Relaxed structures: Ag8P

Films of Ag8P were cut with (100) or (110) faces. Each has the bulk's composition, and bare surfaces. The in-plane lattice was held at the bulk's, and all atoms relaxed.

The (100) surface of Ag8P (I4/mmm), 8.6 Å film, relaxed in r2SCAN:
18
Lattice="4.1113 0 0 0 8.6525 0 0 0 20.156" pbc="T T F"
Ag 0 0 6.555
Ag 0 2.903 6.552
Ag 0 5.75 6.552
P 2.056 4.326 7.135
Ag 2.056 1.486 7.877
Ag 2.056 7.167 7.877
Ag 0 0 9.364
Ag 0 2.906 9.397
Ag 0 5.746 9.397
Ag 2.056 1.42 10.759
Ag 2.056 4.326 10.792
Ag 2.056 7.233 10.759
Ag 0 2.84 12.279
Ag 0 5.812 12.279
P 0 0 13.021
Ag 2.056 1.424 13.604
Ag 2.056 4.326 13.601
Ag 2.056 7.229 13.604

The (100) surface of Ag8P (I4/mmm), 8.6 Å film, relaxed in PBEsol:
18
Lattice="4.0488 0 0 0 8.5545 0 0 0 20.156" pbc="T T F"
Ag 0 0 6.598
Ag 0 2.874 6.587
Ag 0 5.681 6.587
P 2.024 4.277 7.223
Ag 2.024 1.469 7.908
Ag 2.024 7.085 7.908
Ag 0 0 9.383
Ag 0 2.875 9.393
Ag 0 5.68 9.393
Ag 2.024 1.402 10.763
Ag 2.024 4.277 10.773
Ag 2.024 7.152 10.763
Ag 0 2.808 12.248
Ag 0 5.747 12.248
P 0 0 12.933
Ag 2.024 1.404 13.569
Ag 2.024 4.277 13.557
Ag 2.024 7.151 13.569

The (110) surface of Ag8P (I4/mmm), 12.1 Å film, relaxed in r2SCAN:
18
Lattice="4.1113 0 0 -2.0557 6.1182 0 0 0 23.0622" pbc="T T F"
Ag 0 0 6.521
Ag 2.056 2.076 6.488
Ag 0 4.042 6.488
P 2.056 0 8.179
Ag 0 2.028 8.518
Ag 2.056 4.09 8.518
Ag 0 0 10.508
Ag 2.056 2.021 10.514
Ag 0 4.097 10.514
Ag 0 2.021 12.548
Ag 2.056 4.097 12.548
Ag 2.056 0 12.554
Ag 2.056 2.028 14.544
Ag 0 4.09 14.544
P 0 0 14.883
Ag 2.056 0 16.542
Ag 0 2.076 16.574
Ag 2.056 4.042 16.574

The (110) surface of Ag8P (I4/mmm), 12.1 Å film, relaxed in PBEsol:
18
Lattice="4.0488 0 0 -2.0244 6.0489 0 0 0 23.0622" pbc="T T F"
Ag 0 0 6.583
Ag 2.024 2.032 6.555
Ag 0 4.017 6.555
P 2.024 0 8.296
Ag 0 2.006 8.548
Ag 2.024 4.043 8.548
Ag 0 0 10.506
Ag 2.024 1.995 10.524
Ag 0 4.054 10.524
Ag 0 1.995 12.538
Ag 2.024 4.054 12.538
Ag 2.024 0 12.556
Ag 2.024 2.006 14.514
Ag 0 4.043 14.514
P 0 0 14.767
Ag 2.024 0 16.479
Ag 0 2.032 16.507
Ag 2.024 4.017 16.507
